Relaxed structures: Ba2Pt2Al

Films of Ba2Pt2Al were cut with (11-20) or (10-11) faces. Each has the bulk's composition, and bare surfaces. Indices refer to the conventional cell of the ordered crystal (R-3m). The in-plane lattice was held at the bulk's, and all atoms relaxed.

Ba2Pt2Al (R-3m), relaxed in r2SCAN+D3(BJ):
{"group": "R-3m", "cell": {"a": 4.347, "c": 29.563}, "sites": [["Al", "3a", 0, 0, 0], ["Ba", "6c", 0, 0, 0.4241], ["Pt", "6c", 0, 0, 0.3111]]}

The (11-20) surface of Ba2Pt2Al (R-3m), 8.7 Å film, relaxed in r2SCAN:
20
Lattice="10.3545 0.0264 0 -1.8709 7.3506 0 0 0 19.531" pbc="T T F"
Ba 7.829 0.564 6.057
Ba 0.654 6.813 6.057
Pt 0.259 1.477 6.623
Pt 8.225 5.9 6.623
Al -0.935 3.675 6.749
Ba 1.995 3.164 8.617
Ba 6.489 4.213 8.617
Al 0 0 8.667
Pt 8.981 2.286 8.787
Pt -0.497 5.091 8.787
Pt 0.438 1.415 10.744
Pt 8.045 5.962 10.744
Ba 7.424 0.537 10.914
Al -0.935 3.675 10.864
Ba 1.059 6.84 10.914
Al 0 0 12.782
Pt 9.16 2.224 12.908
Pt -0.676 5.153 12.908
Ba 1.59 3.138 13.474
Ba 6.894 4.239 13.474

The (11-20) surface of Ba2Pt2Al (R-3m), 8.7 Å film, relaxed in PBEsol:
20
Lattice="10.1918 0.0001 0 -1.86 7.3082 0 0 0 19.531" pbc="T T F"
Ba 7.681 0.55 6.146
Ba 0.651 6.758 6.146
Pt 0.263 1.452 6.622
Pt 8.069 5.856 6.622
Al -0.93 3.654 6.715
Ba 1.933 3.122 8.625
Ba 6.399 4.186 8.625
Al 0 0 8.677
Pt 8.83 2.25 8.774
Pt -0.498 5.059 8.774
Pt 0.432 1.405 10.757
Pt 7.9 5.904 10.757
Ba 7.329 0.532 10.906
Al -0.93 3.654 10.854
Ba 1.003 6.776 10.906
Al 0 0 12.816
Pt 8.999 2.202 12.909
Pt -0.667 5.106 12.909
Ba 1.581 3.104 13.385
Ba 6.751 4.204 13.385

The (11-20) surface of Ba2Pt2Al (R-3m), 8.7 Å film, relaxed in r2SCAN+D3(BJ):
20
Lattice="10.1686 -0.0014 0 -1.8569 7.2959 0 0 0 19.531" pbc="T T F"
Ba 7.622 0.534 6.073
Ba 0.69 6.761 6.073
Pt 0.259 1.457 6.615
Pt 8.053 5.838 6.615
Al -0.928 3.648 6.744
Ba 1.999 3.137 8.615
Ba 6.313 4.158 8.615
Al 0 0 8.669
Pt 8.796 2.239 8.785
Pt -0.485 5.056 8.785
Pt 0.444 1.408 10.746
Pt 7.868 5.887 10.746
Ba 7.241 0.51 10.916
Al -0.928 3.648 10.862
Ba 1.07 6.785 10.916
Al 0 0 12.787
Pt 8.981 2.19 12.916
Pt -0.67 5.105 12.916
Ba 1.619 3.113 13.458
Ba 6.693 4.182 13.458

The (10-11) surface of Ba2Pt2Al (R-3m), 15.0 Å film, relaxed in r2SCAN (doubtful: the cells may differ in a second way, such as a distortion that only some of them made, so their differences needn't come from the stated change):
20
Lattice="4.3792 0 0 -2.1896 10.1204 0 0 0 27.3751" pbc="T T F"
Pt 2.19 8.047 6.953
Ba 2.19 5.102 7.208
Al 0 7.753 8.198
Ba 0 0.421 8.664
Pt 2.19 7.265 9.619
Pt 0 8.889 10.479
Ba 0 5.564 11.156
Al 2.19 8.471 11.839
Ba 2.19 1.257 12.467
Pt 0 8.156 13.22
Pt 2.19 9.666 14.155
Ba 2.19 6.444 14.908
Al 0 9.35 15.536
Ba 0 2.137 16.219
Pt 2.19 8.932 16.896
Pt 2.19 0.436 17.756
Ba 0 7.281 18.711
Al 2.19 10.069 19.177
Ba 2.19 2.599 20.167
Pt 0 9.775 20.422

The (10-11) surface of Ba2Pt2Al (R-3m), 15.0 Å film, relaxed in PBEsol (doubtful: the cells may differ in a second way, such as a distortion that only some of them made, so their differences needn't come from the stated change):
20
Lattice="4.3539 0 0 -2.177 9.9566 0 0 0 27.3751" pbc="T T F"
Pt 2.177 7.935 6.965
Ba 2.177 5.034 7.267
Al 0 7.644 8.199
Ba 0 0.411 8.723
Pt 2.177 7.142 9.629
Pt 0 8.755 10.493
Ba 0 5.491 11.158
Al 2.177 8.344 11.85
Ba 2.177 1.23 12.491
Pt 0 8.006 13.219
Pt 2.177 9.527 14.156
Ba 2.177 6.347 14.884
Al 0 9.189 15.525
Ba 0 2.085 16.217
Pt 2.177 8.778 16.882
Pt 2.177 0.434 17.746
Ba 0 7.165 18.652
Al 2.177 9.89 19.176
Ba 2.177 2.543 20.108
Pt 0 9.598 20.41

The (10-11) surface of Ba2Pt2Al (R-3m), 15.0 Å film, relaxed in r2SCAN+D3(BJ) (doubtful: the cells may differ in a second way, such as a distortion that only some of them made, so their differences needn't come from the stated change):
20
Lattice="4.3466 0 0 -2.1733 9.9337 0 0 0 27.3751" pbc="T T F"
Pt 2.173 7.924 6.958
Ba 2.173 4.975 7.208
Al 0 7.621 8.21
Ba 0 0.476 8.69
Pt 2.173 7.118 9.623
Pt 0 8.749 10.49
Ba 0 5.412 11.156
Al 2.173 8.318 11.844
Ba 2.173 1.289 12.484
Pt 0 7.988 13.22
Pt 2.173 9.505 14.155
Ba 2.173 6.27 14.891
Al 0 9.175 15.531
Ba 0 2.147 16.219
Pt 2.173 8.744 16.885
Pt 2.173 0.441 17.752
Ba 0 7.083 18.685
Al 2.173 9.871 19.165
Ba 2.173 2.584 20.167
Pt 0 9.569 20.417
